Relaxed structures: VMoS2Se2

In VMoS2Se2, one S atom in 8 (next to 3 Mo) was replaced by P or As. All runs used one cell of 24 atoms, in which the atoms and the lattice relaxed.

P substituting for S (next to 3 Mo) in VMoS2Se2 (P3m1), 1 in 8, spin-polarized, relaxed in PBE+D3(BJ) (GPAW):
{"group": "P3m1", "cell": {"a": 6.452, "c": 11.946}, "sites": [["Mo", "1c", "2/3", "1/3", 0.2571], ["Mo", "3d", 0.1671, 0.3342, 0.2571], ["P", "1a", 0, 0, 0.3843], ["S", "1c", "2/3", "1/3", 0.8732], ["S", "3d", 0.0004, 0.5002, 0.383], ["S", "3d", 0.167, 0.3341, 0.8737], ["Se", "1a", 0, 0, 0.115], ["Se", "1c", "2/3", "1/3", 0.617], ["Se", "3d", 0.1654, 0.3309, 0.6169], ["Se", "3d", 0.501, 0.0021, 0.1136], ["V", "1a", 0, 0, 0.7563], ["V", "3d", 0.0001, 0.5, 0.7547]]}

As substituting for S (next to 3 Mo) in VMoS2Se2 (P3m1), 1 in 8, spin-polarized, relaxed in PBE+D3(BJ) (GPAW):
{"group": "P3m1", "cell": {"a": 6.463, "c": 11.976}, "sites": [["As", "1a", 0, 0, 0.3955], ["Mo", "1c", "2/3", "1/3", 0.2553], ["Mo", "3d", 0.1684, 0.3368, 0.2551], ["S", "1c", "2/3", "1/3", 0.8734], ["S", "3d", 0.0003, 0.5001, 0.3808], ["S", "3d", 0.167, 0.3339, 0.8737], ["Se", "1a", 0, 0, 0.1159], ["Se", "1c", "2/3", "1/3", 0.6177], ["Se", "3d", 0.166, 0.3319, 0.6181], ["Se", "3d", 0.501, 0.002, 0.1121], ["V", "1a", 0, 0, 0.7567], ["V", "3d", 0.5002, 0.0003, 0.7553]]}
